Relaxed structures: VO2

In VO2, every V atom was replaced by Nb or Hf. Each began in the structure of VO2, and the atoms and the lattice relaxed within its symmetry.

VO2 (P42/mnm), spin-polarized, relaxed in PBE+U (VASP):
{"group": "P4_2/mnm", "cell": {"a": 4.602, "c": 2.897}, "sites": [["O", "4g", 0.2022, 0.7978, 0], ["V", "2b", 0, 0, 0.5]]}

NbO2 (P42/mnm), unstable to distortion according to a learned potential, relaxed in PBE (our DFT code):
{"group": "P4_2/mnm", "cell": {"a": 4.966, "c": 2.914}, "sites": [["Nb", "2b", 0, 0, 0.5], ["O", "4g", 0.2112, 0.7888, 0]]}

NbO2 (P42/mnm), unstable to distortion according to a learned potential, relaxed in PBE+U (VASP):
{"group": "P4_2/mnm", "cell": {"a": 5.004, "c": 2.937}, "sites": [["Nb", "2b", 0, 0, 0.5], ["O", "4g", 0.2108, 0.7892, 0]]}

HfO2 (P42/mnm), relaxed in PBE (our DFT code):
{"group": "P4_2/mnm", "cell": {"a": 4.881, "c": 3.238}, "sites": [["Hf", "2b", 0, 0, 0.5], ["O", "4g", 0.1948, 0.8052, 0]]}

HfO2 (P42/mnm), relaxed in PBE+U (VASP):
{"group": "P4_2/mnm", "cell": {"a": 4.858, "c": 3.224}, "sites": [["Hf", "2b", 0, 0, 0.5], ["O", "4g", 0.1948, 0.8052, 0]]}

HfO2 (P42/mnm), held on the lattice of VO2, relaxed in PBE (our DFT code):
{"group": "P4_2/mnm", "cell": {"a": 4.583, "c": 2.838}, "sites": [["Hf", "2b", 0, 0, 0.5], ["O", "4g", 0.2039, 0.7961, 0]]}

HfO2 (P42/mnm), held on the lattice of VO2, relaxed in PBE+U (VASP):
{"group": "P4_2/mnm", "cell": {"a": 4.602, "c": 2.897}, "sites": [["Hf", "2b", 0, 0, 0.5], ["O", "4g", 0.202, 0.798, 0]]}

HfO2 (P42/mnm), held on the lattice of VO2, relaxed in r2SCAN (our DFT code):
{"group": "P4_2/mnm", "cell": {"a": 4.54, "c": 2.83}, "sites": [["Hf", "2b", 0, 0, 0.5], ["O", "4g", 0.2035, 0.7965, 0]]}
